Relaxed structures: HfTiN2

One point defect at a time was put into HfTiN2: Hf-on-Ti antisite; Hf vacancy; Ti-on-Hf antisite. The perfect cell has 28 atoms. Its lattice was held, and the atoms relaxed.

HfTiN2 (R-3m), relaxed in r2SCAN+SOC:
{"group": "R-3m", "cell": {"a": 3.119, "c": 15.102}, "sites": [["Hf", "3a", 0, 0, 0], ["N", "6c", 0, 0, 0.2475], ["Ti", "3b", 0, 0, 0.5]]}

A neutral Hf-on-Ti antisite in HfTiN2 (R-3m), 28-atom cell, relaxed in r2SCAN:
{"group": "R-3", "cell": {"a": 8.254, "c": 15.105}, "sites": [["Hf", "3a", 0, 0, 0], ["Hf", "3b", 0, 0, 0.5], ["Hf", "18f", 0.0481, 0.2404, 0.6689], ["N", "6c", 0, 0, 0.2481], ["N", "18f", 0.0457, 0.2379, 0.9142], ["N", "18f", 0.0484, 0.2399, 0.4183], ["Ti", "18f", 0.0439, 0.2312, 0.1663]]}

A neutral Hf-on-Ti antisite in HfTiN2 (R-3m), 28-atom cell, relaxed in PBEsol:
{"group": "R-3", "cell": {"a": 8.196, "c": 15.018}, "sites": [["Hf", "3a", 0, 0, 0], ["Hf", "3b", 0, 0, 0.5], ["Hf", "18f", 0.0484, 0.2398, 0.6683], ["N", "6c", 0, 0, 0.247], ["N", "18f", 0.046, 0.2376, 0.9134], ["N", "18f", 0.0489, 0.2416, 0.419], ["Ti", "18f", 0.0442, 0.2326, 0.1664]]}

A neutral Hf-on-Ti antisite in HfTiN2 (R-3m), 28-atom cell, relaxed in r2SCAN+SOC:
{"group": "R-3", "cell": {"a": 8.251, "c": 15.102}, "sites": [["Hf", "3a", 0, 0, 0], ["Hf", "3b", 0, 0, 0.5], ["Hf", "18f", 0.0482, 0.8077, 0.1689], ["N", "6c", 0, 0, 0.2518], ["N", "18f", 0.0457, 0.8078, 0.4142], ["N", "18f", 0.0483, 0.8085, 0.9183], ["Ti", "18f", 0.0439, 0.8128, 0.6663]]}

A neutral Hf vacancy in HfTiN2 (R-3m), 28-atom cell, relaxed in r2SCAN:
{"group": "R-3", "cell": {"a": 8.254, "c": 15.105}, "sites": [["Hf", "18f", 0.0538, 0.2485, 0.6688], ["N", "6c", 0, 0, 0.2483], ["N", "18f", 0.0466, 0.2359, 0.4192], ["N", "18f", 0.0493, 0.2462, 0.9116], ["Ti", "3b", 0, 0, 0.5], ["Ti", "18f", 0.0515, 0.2255, 0.1611]]}

A neutral Hf vacancy in HfTiN2 (R-3m), 28-atom cell, relaxed in PBEsol:
{"group": "R-3", "cell": {"a": 8.196, "c": 15.018}, "sites": [["Hf", "18f", 0.0536, 0.2478, 0.6685], ["N", "6c", 0, 0, 0.2476], ["N", "18f", 0.047, 0.2364, 0.4201], ["N", "18f", 0.0493, 0.2445, 0.9114], ["Ti", "3b", 0, 0, 0.5], ["Ti", "18f", 0.0515, 0.227, 0.1615]]}

A neutral Hf vacancy in HfTiN2 (R-3m), 28-atom cell, relaxed in r2SCAN+SOC:
{"group": "R-3", "cell": {"a": 8.251, "c": 15.102}, "sites": [["Hf", "18f", 0.0538, 0.8053, 0.6688], ["N", "6c", 0, 0, 0.2484], ["N", "18f", 0.0466, 0.8107, 0.4191], ["N", "18f", 0.0494, 0.8031, 0.9116], ["Ti", "3b", 0, 0, 0.5], ["Ti", "18f", 0.0515, 0.826, 0.1611]]}

A neutral Ti-on-Hf antisite in HfTiN2 (R-3m), 28-atom cell, relaxed in r2SCAN:
{"group": "R-3", "cell": {"a": 8.254, "c": 15.105}, "sites": [["Hf", "18f", 0.0505, 0.2428, 0.6674], ["N", "6c", 0, 0, 0.2485], ["N", "18f", 0.0469, 0.2361, 0.9144], ["N", "18f", 0.048, 0.2375, 0.4191], ["Ti", "3a", 0, 0, 0], ["Ti", "3b", 0, 0, 0.5], ["Ti", "18f", 0.0484, 0.2325, 0.1642]]}

A neutral Ti-on-Hf antisite in HfTiN2 (R-3m), 28-atom cell, relaxed in PBEsol:
{"group": "R-3", "cell": {"a": 8.196, "c": 15.018}, "sites": [["Hf", "18f", 0.0502, 0.2422, 0.6671], ["N", "6c", 0, 0, 0.2475], ["N", "18f", 0.0468, 0.2347, 0.914], ["N", "18f", 0.0481, 0.2379, 0.4199], ["Ti", "3a", 0, 0, 0], ["Ti", "3b", 0, 0, 0.5], ["Ti", "18f", 0.0481, 0.2339, 0.1647]]}

A neutral Ti-on-Hf antisite in HfTiN2 (R-3m), 28-atom cell, relaxed in r2SCAN+SOC:
{"group": "R-3", "cell": {"a": 8.251, "c": 15.102}, "sites": [["Hf", "18f", 0.0504, 0.8076, 0.6674], ["N", "6c", 0, 0, 0.2485], ["N", "18f", 0.0469, 0.8107, 0.9144], ["N", "18f", 0.048, 0.8105, 0.419], ["Ti", "3a", 0, 0, 0], ["Ti", "3b", 0, 0, 0.5], ["Ti", "18f", 0.0484, 0.8159, 0.1641]]}
